Relaxed structures: CsLiS

In CsLiS, every S atom was replaced by Se or Te. Each began in the structure of CsLiS, and the atoms and the lattice relaxed within its symmetry.

CsLiS (P-6m2), relaxed in LDA (GPAW):
{"group": "P-6m2", "cell": {"a": 4.165, "c": 5.082}, "sites": [["Cs", "1e", "2/3", "1/3", 0], ["Li", "1b", 0, 0, 0.5], ["S", "1d", "1/3", "2/3", 0.5]]}

CsLiS (P-6m2), relaxed in PBEsol+D3(BJ) (SIESTA):
{"group": "P-6m2", "cell": {"a": 4.159, "c": 5.048}, "sites": [["Cs", "1e", "2/3", "1/3", 0], ["Li", "1b", 0, 0, 0.5], ["S", "1d", "1/3", "2/3", 0.5]]}

CsLiSe (P-6m2), relaxed in LDA (GPAW):
{"group": "P-6m2", "cell": {"a": 4.356, "c": 5.202}, "sites": [["Cs", "1e", "2/3", "1/3", 0], ["Li", "1b", 0, 0, 0.5], ["Se", "1d", "1/3", "2/3", 0.5]]}

CsLiSe (P-6m2), relaxed in PBEsol+D3(BJ) (SIESTA):
{"group": "P-6m2", "cell": {"a": 4.353, "c": 5.159}, "sites": [["Cs", "1e", "2/3", "1/3", 0], ["Li", "1b", 0, 0, 0.5], ["Se", "1d", "1/3", "2/3", 0.5]]}

CsLiTe (P-6m2), relaxed in LDA (GPAW):
{"group": "P-6m2", "cell": {"a": 4.695, "c": 5.404}, "sites": [["Cs", "1e", "2/3", "1/3", 0], ["Li", "1b", 0, 0, 0.5], ["Te", "1d", "1/3", "2/3", 0.5]]}

CsLiTe (P-6m2), relaxed in PBEsol+D3(BJ) (SIESTA):
{"group": "P-6m2", "cell": {"a": 4.693, "c": 5.342}, "sites": [["Cs", "1e", "2/3", "1/3", 0], ["Li", "1b", 0, 0, 0.5], ["Te", "1d", "1/3", "2/3", 0.5]]}

CsLiSe (P-6m2), held on the lattice of CsLiS, relaxed in r2SCAN (VASP):
{"group": "P-6m2", "cell": {"a": 4.255, "c": 5.291}, "sites": [["Cs", "1e", "2/3", "1/3", 0], ["Li", "1b", 0, 0, 0.5], ["Se", "1d", "1/3", "2/3", 0.5]]}

CsLiSe (P-6m2), held on the lattice of CsLiS, relaxed in PBEsol (Quantum ESPRESSO):
{"group": "P-6m2", "cell": {"a": 4.214, "c": 5.154}, "sites": [["Cs", "1e", "2/3", "1/3", 0], ["Li", "1b", 0, 0, 0.5], ["Se", "1d", "1/3", "2/3", 0.5]]}

CsLiSe (P-6m2), held on the lattice of CsLiS, relaxed in LDA (GPAW):
{"group": "P-6m2", "cell": {"a": 4.165, "c": 5.082}, "sites": [["Cs", "1e", "2/3", "1/3", 0], ["Li", "1b", 0, 0, 0.5], ["Se", "1d", "1/3", "2/3", 0.5]]}

CsLiSe (P-6m2), held on the lattice of CsLiS, relaxed in PBEsol+D3(BJ) (SIESTA):
{"group": "P-6m2", "cell": {"a": 4.159, "c": 5.047}, "sites": [["Cs", "1e", "2/3", "1/3", 0], ["Li", "1b", 0, 0, 0.5], ["Se", "1d", "1/3", "2/3", 0.5]]}
